Relaxed structures: Sn2PtS2Se4

Biaxial strain was applied to a sheet of Sn2PtS2Se4 in its plane. Positive strain is tensile. Only the atoms relaxed in the strained cells.

A sheet of Sn2PtS2Se4, relaxed in PBEsol (GPAW):
9
Lattice="3.717 0 0 -1.8585 9.5816 0 0 0 16.1694" pbc="T T F"
Se 1.859 1.171 6.437
Se 0 4.149 6.602
S 1.859 7.458 6.565
Sn 0 0.009 7.974
Pt 1.859 3.169 7.954
Sn 0 6.412 8.057
S 0 2.262 9.195
Se 1.859 5.132 9.509
Se 0 8.564 9.644

A sheet of Sn2PtS2Se4, +0.8% biaxial strain in its plane, relaxed in PBEsol (GPAW):
9
Lattice="3.7469 0 0 -1.8734 9.6581 0 0 0 16.1694" pbc="T T F"
Se 1.873 1.184 6.45
Se 0 4.175 6.614
S 1.873 7.521 6.576
Sn 0 0.012 7.975
Pt 1.873 3.194 7.954
Sn 0 6.462 8.054
S 0 2.284 9.185
Se 1.873 5.171 9.495
Se 0 8.63 9.632

A sheet of Sn2PtS2Se4, +1.6% biaxial strain in its plane, relaxed in PBEsol (GPAW):
9
Lattice="3.7766 0 0 -1.8883 9.7347 0 0 0 16.1694" pbc="T T F"
Se 1.888 1.196 6.463
Se 0 4.202 6.625
S 1.888 7.583 6.587
Sn 0 0.014 7.976
Pt 1.888 3.219 7.955
Sn 0 6.512 8.052
S 0 2.306 9.175
Se 1.888 5.211 9.481
Se 0 8.697 9.621

A sheet of Sn2PtS2Se4, +3.2% biaxial strain in its plane, relaxed in PBEsol (GPAW):
9
Lattice="3.8361 0 0 -1.918 9.888 0 0 0 16.1694" pbc="T T F"
Se 1.918 1.221 6.49
Se 0 4.253 6.648
S 1.918 7.707 6.609
Sn 0 0.019 7.979
Pt 1.918 3.269 7.955
Sn 0 6.612 8.047
S 0 2.35 9.157
Se 1.918 5.289 9.453
Se 0 8.83 9.598
